Relaxed structures: AgCdCl3

In AgCdCl3, a fraction x of the Cl atoms was replaced by I. Every composition used one cell of 10 atoms with 6 of these sites, and the atoms and the lattice relaxed.

AgCdCl3 (C2/m), relaxed in PBEsol+D3(BJ) (VASP):
{"group": "C2/m", "cell": {"a": 15.958, "b": 3.906, "c": 7.333, "beta": 95.59}, "sites": [["Ag", "4i", 0.0664, 0, 0.3822], ["Cd", "4i", 0.1668, 0.5, 0.8377], ["Cl", "4i", 0.0086, 0.5, 0.7669], ["Cl", "4i", 0.1672, 0, 0.0846], ["Cl", "4i", 0.187, 0, 0.6129]]}

AgCdCl3 (C2/m), relaxed in r2SCAN (our DFT code):
{"group": "C2/m", "cell": {"a": 16.523, "b": 3.973, "c": 7.598, "beta": 96.69}, "sites": [["Ag", "4i", 0.0652, 0, 0.3817], ["Cd", "4i", 0.1677, 0.5, 0.8376], ["Cl", "4i", 0.0123, 0.5, 0.7647], ["Cl", "4i", 0.1698, 0, 0.0796], ["Cl", "4i", 0.184, 0, 0.617]]}

AgCdCl3 (C2/m), relaxed in LDA (CP2K):
{"group": "C2/m", "cell": {"a": 15.903, "b": 3.948, "c": 7.301, "beta": 95.2}, "sites": [["Ag", "4i", 0.0646, 0, 0.3797], ["Cd", "4i", 0.1668, 0.5, 0.8361], ["Cl", "4i", 0.0077, 0.5, 0.7675], ["Cl", "4i", 0.1674, 0, 0.0843], ["Cl", "4i", 0.186, 0, 0.6108]]}

AgCdICl2 (Cm), relaxed in r2SCAN (our DFT code):
{"group": "Cm", "cell": {"a": 18.638, "b": 4.093, "c": 8.145, "beta": 105.13}, "sites": [["Ag", "2a", 0.021, 0, 0.4688], ["Ag", "2a", 0.4193, 0.5, 0.6785], ["Cd", "2a", 0.189, 0.5, 0.7886], ["Cd", "2a", 0.3431, 0, 0.1519], ["Cl", "2a", 0.1714, 0, 0.5766], ["Cl", "2a", 0.1992, 0, 0.0093], ["Cl", "2a", 0.3386, 0.5, 0.9115], ["Cl", "2a", 0.4827, 0, 0.2548], ["I", "2a", 0.0262, 0.5, 0.7786], ["I", "2a", 0.3096, 0.5, 0.3814]]}

AgCdICl2 (Cm), relaxed in LDA (CP2K):
{"group": "Cm", "cell": {"a": 18.077, "b": 4.035, "c": 7.783, "beta": 104.02}, "sites": [["Ag", "2a", 0.0234, 0, 0.4652], ["Ag", "2a", 0.4208, 0.5, 0.6766], ["Cd", "2a", 0.1883, 0.5, 0.7851], ["Cd", "2a", 0.3437, 0, 0.1549], ["Cl", "2a", 0.1711, 0, 0.5641], ["Cl", "2a", 0.1961, 0, 0.012], ["Cl", "2a", 0.3397, 0.5, 0.9106], ["Cl", "2a", 0.4861, 0, 0.2571], ["I", "2a", 0.0258, 0.5, 0.7902], ["I", "2a", 0.3049, 0.5, 0.3844]]}

Ag2Cd2I3Cl3 (Cm), relaxed in PBEsol+D3(BJ) (VASP):
{"group": "Cm", "cell": {"a": 16.964, "b": 4.14, "c": 7.81, "beta": 96.77}, "sites": [["Ag", "2a", 0.0672, 0, 0.3632], ["Ag", "2a", 0.4489, 0.5, 0.5941], ["Cd", "2a", 0.173, 0.5, 0.8174], ["Cd", "2a", 0.3384, 0, 0.1515], ["Cl", "2a", 0.1777, 0, 0.6105], ["Cl", "2a", 0.3288, 0.5, 0.9218], ["Cl", "2a", 0.489, 0, 0.2623], ["I", "2a", 0.0037, 0.5, 0.7931], ["I", "2a", 0.1627, 0, 0.0867], ["I", "2a", 0.3107, 0.5, 0.3993]]}

Ag2Cd2I3Cl3 (Cm), relaxed in r2SCAN (our DFT code):
{"group": "Cm", "cell": {"a": 17.852, "b": 4.228, "c": 8.196, "beta": 99.6}, "sites": [["Ag", "2a", 0.0393, 0, 0.425], ["Ag", "2a", 0.4309, 0.5, 0.6517], ["Cd", "2a", 0.1649, 0.5, 0.8368], ["Cd", "2a", 0.3292, 0, 0.1788], ["Cl", "2a", 0.0156, 0.5, 0.7428], ["Cl", "2a", 0.1794, 0, 0.0615], ["Cl", "2a", 0.3278, 0.5, 0.381], ["I", "2a", 0.1836, 0, 0.5948], ["I", "2a", 0.3363, 0.5, 0.9108], ["I", "2a", 0.493, 0, 0.2168]]}

Ag2Cd2I3Cl3 (Cm), relaxed in LDA (CP2K):
{"group": "Cm", "cell": {"a": 17.136, "b": 4.168, "c": 7.899, "beta": 97.61}, "sites": [["Ag", "2a", 0.0672, 0, 0.3568], ["Ag", "2a", 0.456, 0.5, 0.5854], ["Cd", "2a", 0.1713, 0.5, 0.8175], ["Cd", "2a", 0.3369, 0, 0.1568], ["Cl", "2a", 0.1748, 0, 0.6099], ["Cl", "2a", 0.3261, 0.5, 0.9275], ["Cl", "2a", 0.4888, 0, 0.2638], ["I", "2a", 0.0031, 0.5, 0.7933], ["I", "2a", 0.163, 0, 0.0861], ["I", "2a", 0.3128, 0.5, 0.4029]]}

Ag2Cd2I5Cl (Cm), relaxed in r2SCAN (our DFT code):
{"group": "Cm", "cell": {"a": 18.201, "b": 4.378, "c": 9.302, "beta": 104.46}, "sites": [["Ag", "2a", 0.051, 0, 0.4155], ["Ag", "2a", 0.4412, 0.5, 0.5965], ["Cd", "2a", 0.1712, 0.5, 0.8414], ["Cd", "2a", 0.3266, 0, 0.1606], ["Cl", "2a", 0.178, 0, 0.0334], ["I", "2a", 0.0057, 0.5, 0.7704], ["I", "2a", 0.1843, 0, 0.6259], ["I", "2a", 0.31, 0.5, 0.3723], ["I", "2a", 0.3373, 0.5, 0.9402], ["I", "2a", 0.4947, 0, 0.2437]]}

AgCdI3 (C2/m), relaxed in PBEsol+D3(BJ) (VASP):
{"group": "C2/m", "cell": {"a": 17.903, "b": 4.322, "c": 8.289, "beta": 98.78}, "sites": [["Ag", "4i", 0.058, 0, 0.3974], ["Cd", "4i", 0.169, 0.5, 0.8392], ["I", "4i", 0.0056, 0.5, 0.7662], ["I", "4i", 0.1628, 0, 0.0861], ["I", "4i", 0.1868, 0, 0.6083]]}

AgCdI3 (C2/m), relaxed in r2SCAN (our DFT code):
{"group": "C2/m", "cell": {"a": 19.017, "b": 4.423, "c": 8.934, "beta": 102.41}, "sites": [["Ag", "4i", 0.0521, 0, 0.4014], ["Cd", "4i", 0.1694, 0.5, 0.8356], ["I", "4i", 0.0094, 0.5, 0.7639], ["I", "4i", 0.1684, 0, 0.0715], ["I", "4i", 0.18, 0, 0.6115]]}

AgCdI3 (C2/m), relaxed in LDA (CP2K):
{"group": "C2/m", "cell": {"a": 18.198, "b": 4.356, "c": 8.493, "beta": 100.04}, "sites": [["Ag", "4i", 0.0542, 0, 0.4001], ["Cd", "4i", 0.1693, 0.5, 0.8369], ["I", "4i", 0.0063, 0.5, 0.7672], ["I", "4i", 0.1646, 0, 0.0799], ["I", "4i", 0.1846, 0, 0.6082]]}
